Relaxed structures: AuAg4Ga

One point defect at a time was put into AuAg4Ga: Au-on-Ga antisite; Ag vacancy (site 3 of 4); Au vacancy. The perfect cell has 36 atoms. Its lattice was held, and the atoms relaxed.

AuAg4Ga (Amm2), relaxed in r2SCAN:
{"group": "Amm2", "cell": {"a": 4.722, "b": 2.884, "c": 15.069}, "sites": [["Ag", "2a", 0, 0, 0.0001], ["Ag", "2a", 0, 0, 0.6636], ["Ag", "2b", 0.5, 0, 0.2184], ["Ag", "2b", 0.5, 0, 0.8901], ["Au", "2a", 0, 0, 0.3306], ["Ga", "2b", 0.5, 0, 0.5558]]}

AuAg4Ga (Amm2), relaxed in PBEsol:
{"group": "Amm2", "cell": {"a": 4.669, "b": 2.867, "c": 14.828}, "sites": [["Ag", "2a", 0, 0, 0.0003], ["Ag", "2a", 0, 0, 0.6642], ["Ag", "2b", 0.5, 0, 0.2179], ["Ag", "2b", 0.5, 0, 0.8897], ["Au", "2a", 0, 0, 0.3314], ["Ga", "2b", 0.5, 0, 0.5552]]}

A neutral Au-on-Ga antisite in AuAg4Ga (Amm2), 36-atom cell, relaxed in r2SCAN:
{"group": "Imm2", "cell": {"a": 8.651, "b": 9.444, "c": 15.069}, "sites": [["Ag", "2a", 0, 0, 0.5605], ["Ag", "2a", 0, 0, 0.8836], ["Ag", "2b", 0, 0.5, 0.5585], ["Ag", "2b", 0, 0.5, 0.882], ["Ag", "4c", 0.1657, 0.5, 0.0553], ["Ag", "4c", 0.1662, 0, 0.3884], ["Ag", "4c", 0.1667, 0.5, 0.3855], ["Ag", "4c", 0.1672, 0, 0.0539], ["Ag", "4d", 0, 0.2523, 0.3307], ["Ag", "4d", 0, 0.2545, 0.6682], ["Ag", "8e", 0.1675, 0.2544, 0.1656], ["Ag", "8e", 0.1676, 0.2504, 0.8304], ["Au", "2a", 0, 0, 0.2208], ["Au", "4d", 0, 0.2501, 0.9967], ["Au", "8e", 0.1657, 0.25, 0.4978], ["Ga", "2b", 0, 0.5, 0.2226], ["Ga", "4c", 0.1667, 0, 0.7226], ["Ga", "4c", 0.1798, 0.5, 0.7229]]}

A neutral Au-on-Ga antisite in AuAg4Ga (Amm2), 36-atom cell, relaxed in PBEsol:
{"group": "Imm2", "cell": {"a": 8.602, "b": 9.338, "c": 14.828}, "sites": [["Ag", "2a", 0, 0, 0.2263], ["Ag", "2a", 0, 0, 0.5498], ["Ag", "2b", 0, 0.5, 0.2248], ["Ag", "2b", 0, 0.5, 0.5484], ["Ag", "4c", 0.1659, 0.5, 0.7216], ["Ag", "4c", 0.1662, 0, 0.0544], ["Ag", "4c", 0.1666, 0.5, 0.0517], ["Ag", "4c", 0.1672, 0, 0.7201], ["Ag", "4d", 0, 0.2521, 0.998], ["Ag", "4d", 0, 0.2536, 0.3351], ["Ag", "8e", 0.1673, 0.254, 0.8327], ["Ag", "8e", 0.1677, 0.2504, 0.4977], ["Au", "2a", 0, 0, 0.887], ["Au", "4d", 0, 0.2501, 0.6641], ["Au", "8e", 0.1657, 0.25, 0.1652], ["Ga", "2b", 0, 0.5, 0.8887], ["Ga", "4c", 0.1672, 0, 0.3886], ["Ga", "4c", 0.1787, 0.5, 0.3887]]}

A neutral Ag vacancy (site 3 of 4) in AuAg4Ga (Amm2), 36-atom cell, relaxed in r2SCAN:
{"group": "Imm2", "cell": {"a": 8.651, "b": 9.444, "c": 15.069}, "sites": [["Ag", "2a", 0, 0, 0.8872], ["Ag", "2b", 0, 0.5, 0.5609], ["Ag", "2b", 0, 0.5, 0.8873], ["Ag", "4c", 0.1656, 0, 0.3876], ["Ag", "4c", 0.166, 0, 0.0572], ["Ag", "4c", 0.1665, 0.5, 0.3849], ["Ag", "4c", 0.1772, 0.5, 0.058], ["Ag", "4d", 0, 0.2287, 0.6615], ["Ag", "4d", 0, 0.2485, 0.3301], ["Ag", "8e", 0.1657, 0.2507, 0.8295], ["Ag", "8e", 0.1676, 0.2492, 0.1663], ["Au", "4d", 0, 0.253, 0.998], ["Au", "8e", 0.1649, 0.2492, 0.4968], ["Ga", "2a", 0, 0, 0.2242], ["Ga", "2b", 0, 0.5, 0.2218], ["Ga", "4c", 0.162, 0.5, 0.7227], ["Ga", "4c", 0.1672, 0, 0.7223]]}

A neutral Ag vacancy (site 3 of 4) in AuAg4Ga (Amm2), 36-atom cell, relaxed in PBEsol:
{"group": "Imm2", "cell": {"a": 8.602, "b": 9.338, "c": 14.828}, "sites": [["Ag", "2a", 0, 0, 0.553], ["Ag", "2b", 0, 0.5, 0.2261], ["Ag", "2b", 0, 0.5, 0.5532], ["Ag", "4c", 0.1655, 0, 0.0537], ["Ag", "4c", 0.1661, 0, 0.7234], ["Ag", "4c", 0.1664, 0.5, 0.0509], ["Ag", "4c", 0.1756, 0.5, 0.724], ["Ag", "4d", 0, 0.2331, 0.3295], ["Ag", "4d", 0, 0.2486, 0.9973], ["Ag", "8e", 0.1659, 0.2505, 0.497], ["Ag", "8e", 0.1676, 0.2496, 0.8333], ["Au", "4d", 0, 0.2525, 0.6653], ["Au", "8e", 0.1648, 0.2489, 0.1643], ["Ga", "2a", 0, 0, 0.8901], ["Ga", "2b", 0, 0.5, 0.8878], ["Ga", "4c", 0.1632, 0.5, 0.3889], ["Ga", "4c", 0.1658, 0, 0.3875]]}

A neutral Au vacancy in AuAg4Ga (Amm2), 36-atom cell, relaxed in r2SCAN:
{"group": "Imm2", "cell": {"a": 8.651, "b": 9.444, "c": 15.069}, "sites": [["Ag", "2a", 0, 0, 0.0015], ["Ag", "2a", 0, 0, 0.663], ["Ag", "2b", 0, 0.5, 0.6635], ["Ag", "2b", 0, 0.5, 0.9995], ["Ag", "4c", 0.1645, 0, 0.1673], ["Ag", "4c", 0.1652, 0, 0.4977], ["Ag", "4c", 0.1664, 0.5, 0.1636], ["Ag", "4c", 0.1671, 0.5, 0.5001], ["Ag", "4d", 0, 0.2476, 0.2208], ["Ag", "4d", 0, 0.2513, 0.8897], ["Ag", "8e", 0.1654, 0.2466, 0.3887], ["Ag", "8e", 0.1673, 0.2508, 0.7181], ["Au", "2b", 0, 0.5, 0.3313], ["Au", "4c", 0.1662, 0, 0.8308], ["Au", "4c", 0.1723, 0.5, 0.8308], ["Ga", "4d", 0, 0.247, 0.5536], ["Ga", "8e", 0.1663, 0.2492, 0.0563]]}

A neutral Au vacancy in AuAg4Ga (Amm2), 36-atom cell, relaxed in PBEsol:
{"group": "Imm2", "cell": {"a": 8.602, "b": 9.338, "c": 14.828}, "sites": [["Ag", "2a", 0, 0, 0.0017], ["Ag", "2a", 0, 0, 0.6635], ["Ag", "2b", 0, 0.5, 0.6641], ["Ag", "2b", 0, 0.5, 0.9997], ["Ag", "4c", 0.1646, 0, 0.1677], ["Ag", "4c", 0.165, 0, 0.4978], ["Ag", "4c", 0.1664, 0.5, 0.1641], ["Ag", "4c", 0.1669, 0.5, 0.5003], ["Ag", "4d", 0, 0.2479, 0.2199], ["Ag", "4d", 0, 0.2511, 0.8895], ["Ag", "8e", 0.1653, 0.2467, 0.3884], ["Ag", "8e", 0.1672, 0.2507, 0.7178], ["Au", "2b", 0, 0.5, 0.3319], ["Au", "4c", 0.1663, 0, 0.8315], ["Au", "4c", 0.1711, 0.5, 0.8315], ["Ga", "4d", 0, 0.2474, 0.5533], ["Ga", "8e", 0.1666, 0.2494, 0.0557]]}
